Orthorhombic Ca3NiN3 from first principles

This crystal was modelled from Ca3MnN3 (Cmcm) by replacing Mn by Ni.

How was it computed?
VASP relaxed the cell in PBEsol, with PBE PAW potentials (N, Ca_sv, Ni), a 520 eV cutoff, Gaussian smearing of 0.1 eV. That geometry also served for r2SCAN (VASP). A copy was also relaxed with the machine-learned potential SevenNet-l3i5.

Computing times, on virtual CPUs of a shared Intel Xeon server
Method | k-points | One run
PBEsol (VASP) | 5×5×6 | not given
r2SCAN (VASP) | 5×5×6 | not given
MS1 (VASP) | 5×5×6 | not given
HSE06 (VASP) | 3×3×4 | not given
SevenNet-l3i5 | n/a | under 1 s on 1 CPU
PBEsol+DMFT (w2dynamics) | 8×6×6 | 11 min on 8 CPUs
One run is the wall time to compute the 14-atom cell from scratch, at fixed geometry with those k-points, plus any analysis of its bands, orbitals and charges, which differs between methods. DMFT's k-points and times are for primitive cells, which can have fewer atoms, and one run covers its bands and all the iterations of its loop.

Bulk Ca3NiN3 was computed with parallel spins. At its relaxed geometry under PBEsol, one antiparallel start ends within 15 meV per magnetic atom, so the true order is left open.

Where are the atoms?
The crystal is orthorhombic (Cmcm). Its primitive cell in extended XYZ format, in Å:
14
Lattice="4.2121 -4.9212 0 4.2121 4.9212 0 0 0 4.9499" pbc="T T T"
N 4.212 3.697 3.712
N 4.212 -3.697 1.237
N 5.921 1.304 3.712
N 2.503 -1.304 1.237
N 5.921 -1.304 1.237
N 2.503 1.304 3.712
Ca 4.212 -3.869 3.712
Ca 4.212 3.869 1.237
Ca 6.075 -1.207 3.712
Ca 2.349 1.207 1.237
Ca 6.075 1.207 1.237
Ca 2.349 -1.207 3.712
Ni 4.212 1.874 3.712
Ni 4.212 -1.874 1.237

What does the calculation predict?
Property | Method and value
Formation energy (eV/atom) | PBEsol gives −0.684, SevenNet-l3i5 gives −0.596
Spin moment per atom (μB) | PBEsol gives 0.14, r2SCAN gives 0.17
Volume per atom (Å³) | PBEsol gives 14.66, SevenNet-l3i5 gives 15.39
Bulk modulus (GPa) | SevenNet-l3i5 gives 70

It has no band gap in PBEsol, and the states at the Fermi level are mainly Ni d and N p. PBEsol in the program GPAW has no result, as it didn't converge within the allowed steps. Dynamical mean-field theory (PBEsol+DMFT in w2dynamics; U = 8.9 eV and J = 0.93 eV on Ni d; a static U of 6 eV on N p) describes the paramagnet at 600 K. Such results depend on U and J, and some true Mott insulators stay metals. The paramagnet is a metal whose quasiparticles are damped, so its mass enhancement is rough. It has a mass enhancement of 1.4 and no large unscreened d moment.

What is known of its stability?
At 0 K, SevenNet-l3i5 finds no imaginary vibration in a supercell of 28 atoms.